Relaxed structures: La3ReO8

Shear strain was applied to La3ReO8 between [010] and [100]. The strain is the decrease of the right angle between them, in hundredths of a radian. Only the atoms relaxed in the strained cells.

La3ReO8 (Cmcm), +1.12% shear strain between [010] and [100], relaxed in PBEsol (VASP):
{"group": "P2_1/m", "cell": {"a": 7.485, "b": 6.208, "c": 7.564, "beta": 110.05}, "sites": [["La", "2e", 0.1075, 0.75, 0.3399], ["La", "2e", 0.3374, 0.25, 0.1083], ["La", "2e", 0.3971, 0.25, 0.6023], ["O", "2e", 0.0308, 0.75, 0.9679], ["O", "2e", 0.0337, 0.25, 0.4072], ["O", "2e", 0.3391, 0.75, 0.6614], ["O", "2e", 0.408, 0.75, 0.032], ["O", "4f", 0.1971, 0.0504, 0.8033], ["O", "4f", 0.3359, 0.5007, 0.3354], ["Re", "2e", 0.1808, 0.75, 0.8195]]}

La3ReO8 (Cmcm), +2.25% shear strain between [010] and [100], relaxed in PBEsol (VASP):
{"group": "P2_1/m", "cell": {"a": 7.445, "b": 6.208, "c": 7.604, "beta": 110.06}, "sites": [["La", "2e", 0.1071, 0.75, 0.3415], ["La", "2e", 0.3358, 0.25, 0.1087], ["La", "2e", 0.3968, 0.25, 0.602], ["O", "2e", 0.0305, 0.75, 0.9675], ["O", "2e", 0.0346, 0.25, 0.4067], ["O", "2e", 0.3395, 0.75, 0.6617], ["O", "2e", 0.4087, 0.75, 0.031], ["O", "4f", 0.1972, 0.0504, 0.8034], ["O", "4f", 0.3361, 0.5014, 0.3352], ["Re", "2e", 0.1811, 0.75, 0.8197]]}

La3ReO8 (Cmcm), +3.38% shear strain between [010] and [100], relaxed in PBEsol (VASP):
{"group": "P2_1/m", "cell": {"a": 7.405, "b": 6.208, "c": 7.644, "beta": 110.06}, "sites": [["La", "2e", 0.1067, 0.75, 0.3433], ["La", "2e", 0.3339, 0.25, 0.1091], ["La", "2e", 0.3965, 0.25, 0.6019], ["O", "2e", 0.0308, 0.75, 0.9674], ["O", "2e", 0.0352, 0.25, 0.4059], ["O", "2e", 0.3401, 0.75, 0.6622], ["O", "2e", 0.4098, 0.75, 0.0301], ["O", "4f", 0.1973, 0.0504, 0.8034], ["O", "4f", 0.3362, 0.5022, 0.335], ["Re", "2e", 0.1818, 0.75, 0.8201]]}
